Relaxed structures: MgSiAs2

In MgSiAs2, one Mg atom in 10 was replaced by V or Ru. All runs used one cell of 40 atoms, in which the atoms and the lattice relaxed.

V substituting for Mg in MgSiAs2 (I-42d), 1 in 10, spin-polarized, relaxed in r2SCAN:
{"group": "I-4", "cell": {"a": 13.215, "c": 10.671}, "sites": [["As", "8g", 0.0351, 0.3578, 0.1245], ["As", "8g", 0.0403, 0.8379, 0.8829], ["As", "8g", 0.0573, 0.8646, 0.3747], ["As", "8g", 0.0645, 0.3422, 0.6266], ["As", "8g", 0.2368, 0.7555, 0.1272], ["Mg", "2d", 0, 0.5, 0.75], ["Mg", "8g", 0.0982, 0.1978, 0.2451], ["Mg", "8g", 0.0997, 0.7001, 0.5002], ["Si", "2b", 0, 0, 0.5], ["Si", "2c", 0, 0.5, 0.25], ["Si", "8g", 0.1004, 0.1995, 0.7514], ["Si", "8g", 0.1014, 0.6991, 0.0014], ["V", "2a", 0, 0, 0]]}

V substituting for Mg in MgSiAs2 (I-42d), 1 in 10, spin-polarized, relaxed in PBEsol:
{"group": "I-4", "cell": {"a": 13.217, "c": 10.599}, "sites": [["As", "8g", 0.0348, 0.3578, 0.1243], ["As", "8g", 0.0384, 0.8395, 0.887], ["As", "8g", 0.0572, 0.8644, 0.3749], ["As", "8g", 0.0648, 0.3423, 0.6271], ["As", "8g", 0.2377, 0.7546, 0.1287], ["Mg", "2d", 0, 0.5, 0.75], ["Mg", "8g", 0.0972, 0.1961, 0.2422], ["Mg", "8g", 0.0995, 0.6998, 0.5005], ["Si", "2b", 0, 0, 0.5], ["Si", "2c", 0, 0.5, 0.25], ["Si", "8g", 0.1006, 0.1992, 0.7518], ["Si", "8g", 0.1022, 0.6991, 0.0022], ["V", "2a", 0, 0, 0]]}

Ru substituting for Mg in MgSiAs2 (I-42d), 1 in 10, spin-polarized, relaxed in r2SCAN:
{"group": "I-4", "cell": {"a": 13.169, "c": 10.684}, "sites": [["As", "8g", 0.0349, 0.8583, 0.8735], ["As", "8g", 0.0396, 0.3425, 0.6388], ["As", "8g", 0.0572, 0.3641, 0.1252], ["As", "8g", 0.0651, 0.8419, 0.3785], ["As", "8g", 0.2378, 0.2541, 0.8786], ["Mg", "2b", 0, 0, 0.5], ["Mg", "8g", 0.0963, 0.6968, 0.9924], ["Mg", "8g", 0.0992, 0.1999, 0.2513], ["Ru", "2d", 0, 0.5, 0.75], ["Si", "2a", 0, 0, 0], ["Si", "2c", 0, 0.5, 0.25], ["Si", "8g", 0.1006, 0.6982, 0.5034], ["Si", "8g", 0.1023, 0.1992, 0.7519]]}

Ru substituting for Mg in MgSiAs2 (I-42d), 1 in 10, spin-polarized, relaxed in PBEsol:
{"group": "I-4", "cell": {"a": 13.156, "c": 10.651}, "sites": [["As", "8g", 0.0349, 0.3583, 0.1231], ["As", "8g", 0.0382, 0.845, 0.8904], ["As", "8g", 0.0573, 0.8635, 0.3763], ["As", "8g", 0.0662, 0.3423, 0.6292], ["As", "8g", 0.2381, 0.7538, 0.1295], ["Mg", "2d", 0, 0.5, 0.75], ["Mg", "8g", 0.0953, 0.1962, 0.2413], ["Mg", "8g", 0.0988, 0.6993, 0.5026], ["Ru", "2a", 0, 0, 0], ["Si", "2b", 0, 0, 0.5], ["Si", "2c", 0, 0.5, 0.25], ["Si", "8g", 0.1008, 0.1977, 0.753], ["Si", "8g", 0.1024, 0.7001, 0.002]]}
